Relaxed structures: TaWC

One point defect at a time was put into TaWC: C vacancy (next to 6 W); C vacancy (next to 6 Ta); Ta vacancy (site 1 of 2). The perfect cell has 48 atoms. Its lattice was held, and the atoms relaxed.

TaWC (P-3m1), relaxed in PBEsol:
{"group": "P-3m1", "cell": {"a": 3.069, "c": 19.067}, "sites": [["C", "1a", 0, 0, 0], ["C", "1b", 0, 0, 0.5], ["C", "2c", 0, 0, 0.2417], ["Ta", "2d", "1/3", "2/3", 0.4346], ["Ta", "2d", "1/3", "2/3", 0.6938], ["W", "2d", "1/3", "2/3", 0.1801], ["W", "2d", "1/3", "2/3", 0.9392]]}

A neutral C vacancy (next to 6 W) in TaWC (P-3m1), 48-atom cell, relaxed in r2SCAN:
{"group": "P-3m1", "cell": {"a": 6.167, "c": 19.132}, "sites": [["C", "1b", 0, 0, 0.5], ["C", "2c", 0, 0, 0.2411], ["C", "3e", 0, 0.5, 0], ["C", "3f", 0, 0.5, 0.5], ["C", "6i", 0.0024, 0.5012, 0.2405], ["Ta", "2d", "1/3", "2/3", 0.4343], ["Ta", "2d", "1/3", "2/3", 0.6948], ["Ta", "6i", 0.1666, 0.3332, 0.306], ["Ta", "6i", 0.1668, 0.3335, 0.5659], ["W", "2d", "1/3", "2/3", 0.1793], ["W", "2d", "1/3", "2/3", 0.9401], ["W", "6i", 0.1572, 0.3143, 0.0591], ["W", "6i", 0.1666, 0.3331, 0.8206]]}

A neutral C vacancy (next to 6 W) in TaWC (P-3m1), 48-atom cell, relaxed in PBEsol:
{"group": "P-3m1", "cell": {"a": 6.137, "c": 19.067}, "sites": [["C", "1b", 0, 0, 0.5], ["C", "2c", 0, 0, 0.2411], ["C", "3e", 0, 0.5, 0], ["C", "3f", 0, 0.5, 0.5], ["C", "6i", 0.0015, 0.5007, 0.2405], ["Ta", "2d", "1/3", "2/3", 0.4345], ["Ta", "2d", "1/3", "2/3", 0.6945], ["Ta", "6i", 0.1667, 0.3334, 0.5657], ["Ta", "6i", 0.1668, 0.3335, 0.3057], ["W", "2d", "1/3", "2/3", 0.1788], ["W", "2d", "1/3", "2/3", 0.94], ["W", "6i", 0.1609, 0.3218, 0.0599], ["W", "6i", 0.1664, 0.3329, 0.8205]]}

A neutral C vacancy (next to 6 Ta) in TaWC (P-3m1), 48-atom cell, relaxed in r2SCAN:
{"group": "P-3m1", "cell": {"a": 6.167, "c": 19.132}, "sites": [["C", "1a", 0, 0, 0], ["C", "2c", 0, 0, 0.2416], ["C", "3e", 0, 0.5, 0], ["C", "3f", 0, 0.5, 0.5], ["C", "6i", 0.0002, 0.5001, 0.2417], ["Ta", "2d", "1/3", "2/3", 0.4353], ["Ta", "2d", "1/3", "2/3", 0.6934], ["Ta", "6i", 0.1668, 0.3336, 0.3062], ["Ta", "6i", 0.1678, 0.3356, 0.5661], ["W", "2d", "1/3", "2/3", 0.1795], ["W", "2d", "1/3", "2/3", 0.939], ["W", "6i", 0.1667, 0.3334, 0.8203], ["W", "6i", 0.1667, 0.3335, 0.0608]]}

A neutral C vacancy (next to 6 Ta) in TaWC (P-3m1), 48-atom cell, relaxed in PBEsol:
{"group": "P-3m1", "cell": {"a": 6.137, "c": 19.067}, "sites": [["C", "1a", 0, 0, 0], ["C", "2c", 0, 0, 0.2419], ["C", "3e", 0, 0.5, 0], ["C", "3f", 0, 0.5, 0.5], ["C", "6i", 0, 0.5, 0.2419], ["Ta", "2d", "1/3", "2/3", 0.4355], ["Ta", "2d", "1/3", "2/3", 0.6932], ["Ta", "6i", 0.1668, 0.3336, 0.3063], ["Ta", "6i", 0.1675, 0.3351, 0.5659], ["W", "2d", "1/3", "2/3", 0.1799], ["W", "2d", "1/3", "2/3", 0.939], ["W", "6i", 0.1667, 0.3334, 0.8199], ["W", "6i", 0.1668, 0.3335, 0.0609]]}

A neutral Ta vacancy (site 1 of 2) in TaWC (P-3m1), 48-atom cell, relaxed in r2SCAN:
{"group": "P3m1", "cell": {"a": 6.167, "c": 19.132}, "sites": [["C", "1b", "1/3", "2/3", 0.0002], ["C", "1b", "1/3", "2/3", 0.2425], ["C", "1b", "1/3", "2/3", 0.4977], ["C", "1b", "1/3", "2/3", 0.7583], ["C", "3d", 0.3314, 0.1657, 0.243], ["C", "3d", 0.3333, 0.1667, 0.7584], ["C", "3d", 0.3336, 0.1668, 0.0007], ["C", "3d", 0.3344, 0.1672, 0.4998], ["Ta", "1a", 0, 0, 0.5658], ["Ta", "1c", "2/3", "1/3", 0.4325], ["Ta", "1c", "2/3", "1/3", 0.6937], ["Ta", "3d", 0, 0.5, 0.5647], ["Ta", "3d", 0.164, 0.328, 0.4338], ["Ta", "3d", 0.1667, 0.3334, 0.6936], ["Ta", "3d", 0.5026, 0.0052, 0.3051], ["W", "1a", 0, 0, 0.0613], ["W", "1a", 0, 0, 0.8201], ["W", "1c", "2/3", "1/3", 0.1757], ["W", "1c", "2/3", "1/3", 0.9393], ["W", "3d", 0.0003, 0.5002, 0.0614], ["W", "3d", 0.0005, 0.5003, 0.8204], ["W", "3d", 0.1627, 0.3254, 0.182], ["W", "3d", 0.1668, 0.3336, 0.9393]]}

A neutral Ta vacancy (site 1 of 2) in TaWC (P-3m1), 48-atom cell, relaxed in PBEsol:
{"group": "P3m1", "cell": {"a": 6.137, "c": 19.067}, "sites": [["C", "1b", "1/3", "2/3", 0.0003], ["C", "1b", "1/3", "2/3", 0.2427], ["C", "1b", "1/3", "2/3", 0.4978], ["C", "1b", "1/3", "2/3", 0.7581], ["C", "3d", 0.3295, 0.1648, 0.2435], ["C", "3d", 0.3334, 0.1667, 0.7583], ["C", "3d", 0.3336, 0.1668, 0.0007], ["C", "3d", 0.334, 0.167, 0.4996], ["Ta", "1a", 0, 0, 0.5654], ["Ta", "1c", "2/3", "1/3", 0.4329], ["Ta", "1c", "2/3", "1/3", 0.6937], ["Ta", "3d", 0.0001, 0.5, 0.5645], ["Ta", "3d", 0.1646, 0.3291, 0.4338], ["Ta", "3d", 0.1667, 0.3334, 0.6936], ["Ta", "3d", 0.5028, 0.0057, 0.305], ["W", "1a", 0, 0, 0.0613], ["W", "1a", 0, 0, 0.8197], ["W", "1c", "2/3", "1/3", 0.1764], ["W", "1c", "2/3", "1/3", 0.9394], ["W", "3d", 0.0005, 0.5002, 0.0615], ["W", "3d", 0.0005, 0.5002, 0.82], ["W", "3d", 0.1632, 0.3263, 0.1821], ["W", "3d", 0.1669, 0.3338, 0.9394]]}
